Cu6AlGe (P4/mmm)

This crystal was built from Ni6InGe (P4/mmm) by replacing Ni by Cu, then replacing In by Al.

The geometry is from r2SCAN (our DFT code, 500 eV cutoff) under symmetry constraints. Values from the hybrid HSE06 (our DFT code), PBEsol (our DFT code) and the machine-learned potential PET-OMat-S follow a separate relaxation.

Computing times, on virtual CPUs of a shared AMD EPYC server
Method | k-points | One run
r2SCAN (our DFT code) | 10×10×5 | 48 s on 1 CPU
r2SCAN (VASP) | 10×10×5 | not given
PBEsol (our DFT code) | 10×10×5 | 32 s on 1 CPU
r2SCAN+rVV10 (our DFT code) | 10×10×5 | 36 s on 1 CPU
rMS-RPBEl (VASP) | 10×10×5 | not given
HSE06 (our DFT code) | 8×8×4 | 60 s on 4 CPUs
HISS (our DFT code) | 8×8×4 | 55 s on 4 CPUs
PET-OMat-S | n/a | under 1 s on 1 CPU
One run is the wall time to compute the 8-atom cell from scratch, at fixed geometry with those k-points, plus any analysis of its bands, orbitals and charges, which differs between methods.

HSE06 tends to make a metal's bands too wide and its moments too large, so a GGA is often nearer to measurement. The density of states is a broadened average over interpolated bands, and can be 20% or more from the value at the Fermi level itself.

The crystal is tetragonal (P4/mmm). Its primitive cell in extended XYZ format, in Å:
8
Lattice="3.6465 0 0 0 3.6465 0 0 0 7.3349" pbc="T T T"
Cu 0 0 0
Cu 0 0 3.667
Cu 0 1.823 1.826
Cu 0 1.823 5.509
Cu 1.823 0 1.826
Cu 1.823 0 5.509
Ge 1.823 1.823 3.667
Al 1.823 1.823 0

Property | r2SCAN | HSE06 | PBEsol | PET-OMat-S
Formation energy (eV/atom) | −0.078 | −0.103 | −0.105 | −0.085
Volume per atom (Å³) | 12.19 | 12.59 | 12.07 | 12.58
Bulk modulus (GPa) | n/a | 126 | 151 | 125
Density of states at E_F (states/eV per atom) | 0.28 | 0.19 | 0.30 | n/a
Shear modulus (GPa) | n/a | n/a | 56 | 38
Debye temperature from elasticity (K) | n/a | n/a | 379 | 314
Highest phonon at Γ (cm⁻¹) | n/a | 273 | 299 | 279

It has no band gap in r2SCAN. It has none in HSE06 or HISS either.

At 0 K, PBEsol finds no imaginary vibration at the zone centre.